Relaxed structures: Sr2TiMnO6

In Sr2TiMnO6, one O atom in 24 was replaced by N or F. All runs used one cell of 40 atoms, in which the atoms and the lattice relaxed.

N substituting for O in Sr2TiMnO6 (Fm-3m), 1 in 24, spin-polarized, not the ground state, relaxed in LDA (VASP):
{"group": "P4mm", "cell": {"a": 7.592, "c": 7.61}, "sites": [["Mn", "1a", 0, 0, 0.9996], ["Mn", "1b", 0.5, 0.5, 0.023], ["Mn", "2c", 0, 0.5, 0.4985], ["N", "1b", 0.5, 0.5, 0.2365], ["O", "1a", 0, 0, 0.2459], ["O", "1a", 0, 0, 0.7543], ["O", "1b", 0.5, 0.5, 0.7522], ["O", "2c", 0, 0.5, 0.253], ["O", "2c", 0, 0.5, 0.744], ["O", "4e", 0, 0.246, 0.9996], ["O", "4e", 0, 0.2539, 0.4995], ["O", "4f", 0.2463, 0.5, 0.4956], ["O", "4f", 0.2542, 0.5, 0.9972], ["Sr", "4d", 0.2452, 0.2452, 0.2514], ["Sr", "4d", 0.2503, 0.2503, 0.7522], ["Ti", "1a", 0, 0, 0.5032], ["Ti", "1b", 0.5, 0.5, 0.5135], ["Ti", "2c", 0, 0.5, 0.9996]]}

F substituting for O in Sr2TiMnO6 (Fm-3m), 1 in 24, spin-polarized, not the ground state, relaxed in LDA (VASP):
{"group": "P4mm", "cell": {"a": 7.588, "c": 7.627}, "sites": [["F", "1b", 0.5, 0.5, 0.2459], ["Mn", "1a", 0, 0, 0], ["Mn", "1b", 0.5, 0.5, 0.9902], ["Mn", "2c", 0, 0.5, 0.499], ["O", "1a", 0, 0, 0.2458], ["O", "1a", 0, 0, 0.754], ["O", "1b", 0.5, 0.5, 0.7556], ["O", "2c", 0, 0.5, 0.2534], ["O", "2c", 0, 0.5, 0.7454], ["O", "4e", 0, 0.246, 0.9999], ["O", "4e", 0, 0.2538, 0.4997], ["O", "4f", 0.2484, 0.5, 0.4967], ["O", "4f", 0.2555, 0.5, 0.0016], ["Sr", "4d", 0.2462, 0.2462, 0.2505], ["Sr", "4d", 0.2465, 0.2465, 0.7508], ["Ti", "1a", 0, 0, 0.5004], ["Ti", "1b", 0.5, 0.5, 0.5158], ["Ti", "2c", 0, 0.5, 0.0001]]}
